Orthorhombic Li7VSn from first principles

The starting structure is that of Li7Sn2 (Cmmm), with the Sn on one of its sites replaced by V.

Method
VASP relaxed the atoms and the lattice in PBE, with PBE PAW potentials (Li_sv, V_pv, Sn_d), a 520 eV cutoff, Gaussian smearing of 0.1 eV and 4×4×6 k-points along the computed cell's own vectors. The spins are collinear and spin–orbit coupling is left out, so no moment has an orbital part. An atom's moment is the part within a sphere round it, so the atoms' moments needn't add up to the cell's. In a test, a search of spin orders like the one below ended with antiparallel spins for three in four known antiferromagnets, and with parallel ones for seven in eight ferromagnets.

Computing times, on virtual CPUs of a shared Intel Xeon server
Method | k-points | Work | Runs | Total CPU time
PBE (VASP) | 4×4×6 | 1 cell of 18 atoms, relaxed | 13 | 4 h
A total includes any relaxation, mostly from another method's geometry, and further runs for band edges, spin states, other properties or references, whose cells and meshes can differ.

The PBE formation energy is against the pure elements, each relaxed by the same method, and has no fitted corrections. In a test on known compounds, such values lay typically 0.05 eV per atom from measured enthalpies, and over 0.18 in one case of ten. It doesn't show whether the crystal is stable against other compounds.

Structure
The crystal is orthorhombic (Cmmm). Its 18-atom cell in fractional coordinates:
a, b, c = 8.558, 8.558, 4.836 Å; α, β, γ = 90°, 90°, 115.34°
Li 0 0 0
Li 0.5 0.5 0.5
Li 0.6693 0.6693 0
Li 0.3307 0.3307 0
Li 0.8063 0.1937 0.5
Li 0.1937 0.8063 0.5
Li 0.6694 0.9997 0
Li 0.3306 0.0003 0
Li 0.9997 0.6694 0
Li 0.0003 0.3306 0
Li 0.5209 0.8209 0.5
Li 0.4791 0.1791 0.5
Li 0.8209 0.5209 0.5
Li 0.1791 0.4791 0.5
V 0.9004 0.9004 0.5
V 0.0996 0.0996 0.5
Sn 0.6661 0.3339 0
Sn 0.3339 0.6661 0

Spin moments in μB, in the same order of atoms:
PBE: 0.00 0.00 0.00 0.00 0.00 0.00 0.00 0.00 0.00 0.00 0.00 0.00 0.00 0.00 0.00 0.00 0.00 0.00

Results
Net spin moment of the 18-atom cell: PBE gives 0.00 μB
Formation energy: PBE gives −0.016 eV/atom
Volume: PBE gives 17.78 Å³ per atom

In PBE the state given has no atom with a moment of 0.1 μB or more, and no gap or one of under 0.1 eV. Its spins started with sizes of 2.5 μB on V. The crystal was first relaxed from a start with parallel spins, and one other pattern of signs was then tried at that geometry. That lay 167 meV per atom of V below the first state, so it was relaxed in its turn and is the one given. The first had parallel spins, with a net moment of 8.51 μB for this cell. An order that wasn't tried may lie lower. The relaxation kept the symmetry of the atoms and their starting spins. Any distortions of under 0.02 Å were then averaged out.